Crystal record: Co2Pt5Ni5 (C2/m)

The starting structure is a calculated one from the Alexandria database (agm005662807).

How was it computed?
Structure relaxed by r2SCAN in our DFT code. Also run on that structure: the hybrid HSE06 (our DFT code). Relaxed separately: PBEsol (our DFT code).

Computing times, on virtual CPUs of a shared AMD EPYC server
Method | k-points | One run
r2SCAN (our DFT code) | 9×9×4 | 3.6 min on 6 CPUs
r2SCAN (VASP) | 9×9×4 | not given
PBEsol (our DFT code) | 9×9×4 | 1.7 min on 4 CPUs
r2SCAN+rVV10 (our DFT code) | 9×9×4 | 2.5 min on 2 CPUs
HSE06 (our DFT code) | 9×9×4 | 4.4 min on 16 CPUs
PBEsol+DMFT (w2dynamics) | 10×10×10 | not given
One run is the wall time to compute the 12-atom cell from scratch, at fixed geometry with those k-points, plus any analysis of its bands, orbitals and charges, which differs between methods. DMFT's k-points and times are for primitive cells, which can have fewer atoms, and one run covers its bands and all the iterations of its loop.

r2SCAN tends to overstate a metal's moments. HSE06 tends to make a metal's bands too wide and its moments too large, so a GGA is often nearer to measurement. The density of states is a broadened average over interpolated bands, and can be 20% or more from the value at the Fermi level itself. Bulk Co2Pt5Ni5 was computed with parallel spins. At its relaxed geometry under PBEsol, the lower of two antiparallel starts ends about 20 meV per magnetic atom higher, and no other order was tried.

Where are the atoms?
The crystal is monoclinic (C2/m). Its primitive cell in extended XYZ format, in Å:
12
Lattice="5.648 -1.8251 -0.003 5.648 1.8251 -0.003 -3.8055 0 7.4381" pbc="T T T"
Co 3.694 0 0.014
Co 3.796 0 7.418
Ni 0 0 0
Ni -1.908 0 5.655
Ni 9.398 0 1.777
Ni -0.005 0 3.707
Ni 7.495 0 3.726
Pt 3.745 0 3.716
Pt 1.899 0 1.814
Pt 5.592 0 5.618
Pt 1.91 0 5.641
Pt 5.581 0 1.791

What does the calculation predict?
Property | Method and value
Formation energy (eV/atom) | r2SCAN gives −0.113, PBEsol gives −0.074
Spin moment per atom (μB) | r2SCAN gives 0.84, HSE06 gives 0.89, PBEsol gives 0.72
Volume per atom (Å³) | r2SCAN gives 12.78, PBEsol gives 12.50
Density of states within 0.4 eV of E_F (states/eV per atom) | r2SCAN gives 0.96, HSE06 gives 0.37, PBEsol gives 1.30

It has no band gap in r2SCAN, and the states at the Fermi level are mainly Ni d and Pt d. It has none in HSE06 either. Dynamical mean-field theory (PBEsol+DMFT in w2dynamics; U = 7.3 eV and J = 0.88 eV on Co d; U = 8.5 eV and J = 0.93 eV on Ni d) describes the paramagnet at 600 K. Such results depend on U and J. The paramagnet is a metal whose quasiparticles are damped, so its mass enhancement is rough. It has a mass enhancement of 2.4 and unscreened d moments of up to 1.4 μB.

What is known of its stability?
At 0 K, the machine-learned potential SevenNet-0 finds no imaginary vibration in a supercell of 48 atoms.